Trigonal Fe6SnGe2Si3 from first principles

Fe6SnGe2Si3 was modelled from Fe2GeSi (P-6m2; itself made from FeGe by substitution) by replacing 33.3% of the Ge by Sn in an ordered pattern.

How was it computed?
PBEsol: plane-wave DFT (VASP), gave the structure
PET-OMat-S: machine-learned potential, relaxed for itself
r2SCAN: meta-GGA DFT (VASP), at the PBEsol geometry

Computing times, on virtual CPUs of a shared server
Method | k-points | One run
PBEsol (VASP) | 7×7×4 | 2.2 min on 6 CPUs
r2SCAN (VASP) | 7×7×4 | 2.8 min on 12 CPUs
PET-OMat-S | n/a | under 1 s on 1 CPU
One run is the wall time to compute the 12-atom cell from scratch, at fixed geometry with those k-points, plus any analysis of its bands, orbitals and charges, which differs between methods.

The spins were started parallel, and another order may lie lower.

Where are the atoms?
data_Fe6SnGe2Si3
_symmetry_space_group_name_H-M 'P3m1'
_symmetry_Int_Tables_number 156
_cell_length_a 4.986
_cell_length_b 4.986
_cell_length_c 7.552
_cell_angle_alpha 90
_cell_angle_beta 90
_cell_angle_gamma 120
loop_
_atom_site_label
_atom_site_fract_x
_atom_site_fract_y
_atom_site_fract_z
Si1 0.3333 0.6667 0.9991
Si2 0.6667 0.3333 0.9991
Si3 0.3333 0.6667 0.5007
Fe1 0.0023 0.5012 0.753
Fe2 0.0025 0.5012 0.2464
Sn1 0 0 0.7568
Ge1 0 0 0.2458
Ge2 0.6667 0.3333 0.5003

What does the calculation predict?
Method | Formation energy (eV/atom) | Spin moment per atom (μB) | Volume per atom (Å³) | Bulk modulus (GPa)
PBEsol | −0.281 | 0.52 | 13.55 | n/a
PET-OMat-S | −0.185 | n/a | 14.11 | 147
r2SCAN | n/a | 0.89 | n/a | n/a

It has no band gap in PBEsol, and the states at the Fermi level are mainly Fe d. Local-orbital LDA in the program CP2K has no result, as it didn't converge within the allowed steps.

What is known of its stability?
At 0 K, PET-OMat-S finds no imaginary vibration in a supercell of 48 atoms. Its PBEsol energy of mixing from Fe2GeSi and Fe2SnSi in the P-6m2 structure is +4 meV/atom.